Relaxed structures: CaN2

One point defect at a time was put into CaN2: N vacancy; Ca vacancy; H interstitial. The perfect cell has 24 atoms. Its lattice was held, and the atoms relaxed.

A neutral N vacancy in CaN2 (I4/mmm), 24-atom cell, relaxed in r2SCAN (VASP):
{"group": "I4mm", "cell": {"a": 7.157, "c": 11.936}, "sites": [["Ca", "2a", 0, 0, 0.4975], ["Ca", "2a", 0, 0, 0.9811], ["Ca", "4b", 0, 0.5, 0.0047], ["Ca", "8c", 0.2307, 0.2307, 0.7535], ["N", "2a", 0, 0, 0.1936], ["N", "2a", 0, 0, 0.2946], ["N", "2a", 0, 0, 0.7697], ["N", "4b", 0, 0.5, 0.2024], ["N", "4b", 0, 0.5, 0.3058], ["N", "8c", 0.2409, 0.2409, 0.5558], ["N", "8c", 0.2499, 0.2499, 0.4508]]}

A neutral N vacancy in CaN2 (I4/mmm), 24-atom cell, relaxed in PBE (VASP):
{"group": "I4mm", "cell": {"a": 7.241, "c": 11.946}, "sites": [["Ca", "2a", 0, 0, 0.4937], ["Ca", "2a", 0, 0, 0.9762], ["Ca", "4b", 0, 0.5, 0.0053], ["Ca", "8c", 0.2287, 0.2287, 0.754], ["N", "2a", 0, 0, 0.1918], ["N", "2a", 0, 0, 0.293], ["N", "2a", 0, 0, 0.7726], ["N", "4b", 0, 0.5, 0.2025], ["N", "4b", 0, 0.5, 0.3063], ["N", "8c", 0.2372, 0.2372, 0.5563], ["N", "8c", 0.2495, 0.2495, 0.9515]]}

A neutral Ca vacancy in CaN2 (I4/mmm), 24-atom cell, relaxed in r2SCAN (VASP):
{"group": "I4/mmm", "cell": {"a": 7.157, "c": 11.936}, "sites": [["Ca", "2b", 0, 0, 0.5], ["Ca", "4c", 0, 0.5, 0], ["Ca", "8f", 0.25, 0.25, 0.25], ["N", "4e", 0, 0, 0.2018], ["N", "4e", 0, 0, 0.3059], ["N", "8g", 0, 0.5, 0.1971], ["N", "16m", 0.2459, 0.2459, 0.4493]]}

A neutral Ca vacancy in CaN2 (I4/mmm), 24-atom cell, relaxed in PBE (VASP):
{"group": "I4/mmm", "cell": {"a": 7.241, "c": 11.946}, "sites": [["Ca", "2b", 0, 0, 0.5], ["Ca", "4c", 0, 0.5, 0], ["Ca", "8f", 0.25, 0.25, 0.25], ["N", "4e", 0, 0, 0.2013], ["N", "4e", 0, 0, 0.3054], ["N", "8g", 0, 0.5, 0.197], ["N", "16m", 0.2445, 0.2445, 0.4491]]}

A neutral H interstitial in CaN2 (I4/mmm), 24-atom cell, relaxed in r2SCAN (VASP):
25
Lattice="0 -7.1567 0 -7.1567 0 0 3.5784 3.5784 -5.9678" pbc="T T T"
Ca 3.537 -3.578 -5.937
Ca -0.063 0 -5.934
Ca -0.047 -3.578 -5.816
Ca -3.672 0 -5.746
N -1.834 -1.791 -5.289
N 1.736 -1.782 -5.289
N -1.834 1.791 -5.289
N 1.736 1.782 -5.289
N -3.622 -3.578 -3.582
N -0.049 0 -3.576
N -0.015 -3.578 -3.511
N -3.596 0 -3.447
Ca 1.736 -1.777 -2.968
Ca 1.736 1.777 -2.968
Ca -1.757 -5.304 -2.931
Ca -1.757 -1.853 -2.931
N -3.653 -3.578 -2.332
N -0.038 0 -2.324
N -0.005 -3.578 -2.154
N -3.609 0 -2.201
H 0.971 -3.578 -1.745
N -5.434 -5.356 -0.574
N -1.83 -5.348 -0.571
N -5.434 -1.801 -0.574
N -1.83 -1.809 -0.571

A neutral H interstitial in CaN2 (I4/mmm), 24-atom cell, relaxed in PBE (VASP):
25
Lattice="0 -7.2405 0 -7.2405 0 0 3.6203 3.6203 -5.9729" pbc="T T T"
Ca 3.577 -3.62 -5.949
Ca -0.066 0 -5.946
Ca -0.043 -3.62 -5.806
Ca -3.731 0 -5.737
N -1.853 -1.809 -5.296
N 1.757 -1.807 -5.296
N -1.853 1.809 -5.296
N 1.757 1.807 -5.296
N -3.664 -3.62 -3.594
N -0.049 0 -3.588
N -0.036 -3.62 -3.498
N -3.645 0 -3.437
Ca 1.757 -1.794 -2.975
Ca 1.757 1.794 -2.975
Ca -1.772 -5.367 -2.937
Ca -1.772 -1.874 -2.937
N -3.699 -3.62 -2.34
N -0.036 0 -2.331
N -3.665 0 -2.187
N 0.01 -3.62 -2.143
H 1.004 -3.62 -1.746
N -5.498 -5.418 -0.578
N -1.85 -5.411 -0.577
N -5.498 -1.822 -0.578
N -1.85 -1.829 -0.577
